In4PAsSb2 (Cm)

The starting structure is that of In2AsSb (R3m), with half of the As replaced by P in one ordered arrangement.

PBEsol: plane-wave DFT (VASP), gave the structure
MACE-MPA-0: machine-learned potential, relaxed for itself

Computing times, on virtual CPUs of a shared server
Method | k-points | One run
PBEsol (VASP) | 8×8×5 | 2.7 min on 4 CPUs
revTPSS (VASP) | 8×8×5 | 5 min on 8 CPUs
MACE-MPA-0 | n/a | under 1 s on 1 CPU
One run is the wall time to compute the 8-atom cell from scratch, at fixed geometry with those k-points, plus any analysis of its bands, orbitals and charges, which differs between methods.

The density of states is a broadened average over interpolated bands, and can be 20% or more from the value at the Fermi level itself. The orbitals' densities at the program's own Fermi level add up to more than the PBEsol density of states. Two such values in three are over 10% too low, and some by half. The formation energy's elemental references include orthorhombic P.

The crystal is monoclinic (Cm). Its primitive cell in POSCAR format:
In4PAsSb2
1.0
2.2099 7.3529 0
-2.2099 7.3529 0
0 -1.3304 7.5383
P As In Sb
1 1 4 2
Direct
0.8114 0.8114 0.9367
0.312 0.312 0.4379
0.9873 0.9873 0.9966
0.259 0.259 0.76
0.4939 0.4939 0.4971
0.7585 0.7585 0.2459
0.0644 0.0644 0.6913
0.5635 0.5635 0.1846

At 0 K, MACE-MPA-0 finds no imaginary vibration in a supercell of 64 atoms.

Method | Formation energy (eV/atom) | Volume per atom (Å³) | Bulk modulus (GPa) | Density of states at E_F (states/eV per atom)
PBEsol | −0.097 | 30.62 | n/a | 0.04
MACE-MPA-0 | −0.144 | 32.01 | 46 | n/a

It has no band gap in PBEsol.